Relaxed structures: KTlSe2

In KTlSe2, a fraction x of the K atoms was replaced by Cs. Every composition used one cell of 8 atoms with 2 of these sites, and the atoms and the lattice relaxed.

KTlSe2 (I4/mcm), relaxed in HSE06 (VASP):
{"group": "I4/mcm", "cell": {"a": 8.204, "c": 7.135}, "sites": [["K", "4a", 0, 0, 0.25], ["Se", "8h", 0.1724, 0.3276, 0.5], ["Tl", "4b", 0, 0.5, 0.25]]}

KTlSe2 (I4/mcm), relaxed in PBEsol (VASP):
{"group": "I4/mcm", "cell": {"a": 8.03, "c": 7.056}, "sites": [["K", "4a", 0, 0, 0.25], ["Se", "8h", 0.1791, 0.3209, 0.5], ["Tl", "4b", 0, 0.5, 0.25]]}

KTlSe2 (I4/mcm), relaxed in WC (GPAW):
{"group": "I4/mcm", "cell": {"a": 8.02, "c": 7.051}, "sites": [["K", "4a", 0, 0, 0.25], ["Se", "8h", 0.1791, 0.3209, 0.5], ["Tl", "4b", 0, 0.5, 0.25]]}

KTlSe2 (I4/mcm), relaxed in HSE03 (VASP):
{"group": "I4/mcm", "cell": {"a": 8.219, "c": 7.148}, "sites": [["K", "4a", 0, 0, 0.25], ["Se", "8h", 0.1724, 0.3276, 0.5], ["Tl", "4b", 0, 0.5, 0.25]]}

KTlSe2 (I4/mcm), relaxed in LDA (SIESTA):
{"group": "I4/mcm", "cell": {"a": 7.878, "c": 6.999}, "sites": [["K", "4a", 0, 0, 0.25], ["Se", "8h", 0.1847, 0.3153, 0.5], ["Tl", "4b", 0, 0.5, 0.25]]}

CsKTl2Se4 (I422), relaxed in PBEsol (VASP):
{"group": "I422", "cell": {"a": 8.326, "c": 7.173}, "sites": [["Cs", "2a", 0, 0, 0], ["K", "2b", 0, 0, 0.5], ["Se", "8j", 0.1705, 0.3295, 0.25], ["Tl", "4c", 0, 0.5, 0]]}

CsKTl2Se4 (I422), relaxed in r2SCAN (VASP):
{"group": "I422", "cell": {"a": 8.476, "c": 7.246}, "sites": [["Cs", "2a", 0, 0, 0], ["K", "2b", 0, 0, 0.5], ["Se", "8j", 0.1672, 0.3328, 0.25], ["Tl", "4c", 0, 0.5, 0]]}

CsKTl2Se4 (I422), relaxed in WC (GPAW):
{"group": "I422", "cell": {"a": 8.315, "c": 7.169}, "sites": [["Cs", "2a", 0, 0, 0], ["K", "2b", 0, 0, 0.5], ["Se", "8j", 0.1706, 0.3294, 0.25], ["Tl", "4c", 0, 0.5, 0]]}

CsKTl2Se4 (I422), relaxed in HSE03 (VASP):
{"group": "I422", "cell": {"a": 8.545, "c": 7.254}, "sites": [["Cs", "2a", 0, 0, 0], ["K", "2b", 0, 0, 0.5], ["Se", "8j", 0.1642, 0.3358, 0.25], ["Tl", "4c", 0, 0.5, 0]]}

CsKTl2Se4 (I422), relaxed in LDA (SIESTA):
{"group": "I422", "cell": {"a": 8.171, "c": 7.114}, "sites": [["Cs", "2a", 0, 0, 0], ["K", "2b", 0, 0, 0.5], ["Se", "8j", 0.176, 0.324, 0.25], ["Tl", "4c", 0, 0.5, 0]]}

CsTlSe2 (I4/mcm), relaxed in PBEsol (VASP):
{"group": "I4/mcm", "cell": {"a": 8.538, "c": 7.277}, "sites": [["Cs", "4a", 0, 0, 0.25], ["Se", "8h", 0.1646, 0.3354, 0.5], ["Tl", "4b", 0, 0.5, 0.25]]}

CsTlSe2 (I4/mcm), relaxed in r2SCAN (VASP):
{"group": "I4/mcm", "cell": {"a": 8.71, "c": 7.36}, "sites": [["Cs", "4a", 0, 0, 0.25], ["Se", "8h", 0.1611, 0.3389, 0.5], ["Tl", "4b", 0, 0.5, 0.25]]}

CsTlSe2 (I4/mcm), relaxed in WC (GPAW):
{"group": "I4/mcm", "cell": {"a": 8.521, "c": 7.269}, "sites": [["Cs", "4a", 0, 0, 0.25], ["Se", "8h", 0.1648, 0.3352, 0.5], ["Tl", "4b", 0, 0.5, 0.25]]}

CsTlSe2 (I4/mcm), relaxed in LDA (SIESTA):
{"group": "I4/mcm", "cell": {"a": 8.377, "c": 7.218}, "sites": [["Cs", "4a", 0, 0, 0.25], ["Se", "8h", 0.1699, 0.3301, 0.5], ["Tl", "4b", 0, 0.5, 0.25]]}
